Monoclinic HfGeSi4O12 from first principles

HfGeSi4O12 was built from GeSi2O6 (C2; itself made from SiO2 by substitution) by replacing 50% of the Ge by Sn in an ordered pattern, then replacing Sn by Hf.

Method
PBEsol: plane-wave DFT (VASP), gave the structure
MACE-MPA-0+D3(BJ): machine-learned potential, relaxed for itself

Computing times, on virtual CPUs of a shared server
Method | k-points | One run
PBEsol (VASP) | 5×5×2 | 3.2 min on 2 CPUs
MACE-MPA-0+D3(BJ) | n/a | under 1 s on 1 CPU
One run is the wall time to compute the 18-atom cell from scratch, at fixed geometry with those k-points, plus any analysis of its bands, orbitals and charges, which differs between methods.

Structure
The crystal is monoclinic, C2 (No. 5), with a = 9.197 Å, b = 4.908 Å, c = 11.284 Å, β = 90.5°. Its sites are O 4c (0.085, 0.328, 0.6034), 4c (0.078, 0.323, 0.1250), 4c (0.353, 0.265, 0.0779), 4c (0.371, 0.252, 0.5647), 4c (0.222, 0.914, 0.2238), 4c (0.277, 0.414, 0.2967); Si 4c (0.239, 0.229, 0.6598), 4c (0.232, 0.231, 0.1811); Hf 2a (0, 0.550, 0); Ge 2b (0, 0.539, 1/2). Hf has 4 O at 1.93 Å; Si has 4 O at 1.62 to 1.63 Å; Ge has 4 O at 1.74 Å.

Properties
Property | PBEsol | MACE-MPA-0+D3(BJ)
Band gap (eV) | 4.74 | n/a
Formation energy (eV/atom) | −2.745 | −2.863
Volume per atom (Å³) | 14.15 | 13.97
Bulk modulus (GPa) | n/a | 30
Harmonic-mean electron mass (m_e) | 0.597 | n/a

In PBEsol the gap is indirect; the valence edge is mainly O p; the conduction edge is mainly O s and Ge s.

Stability
At 0 K, MACE-MPA-0+D3(BJ) finds no imaginary vibration in a supercell of 72 atoms.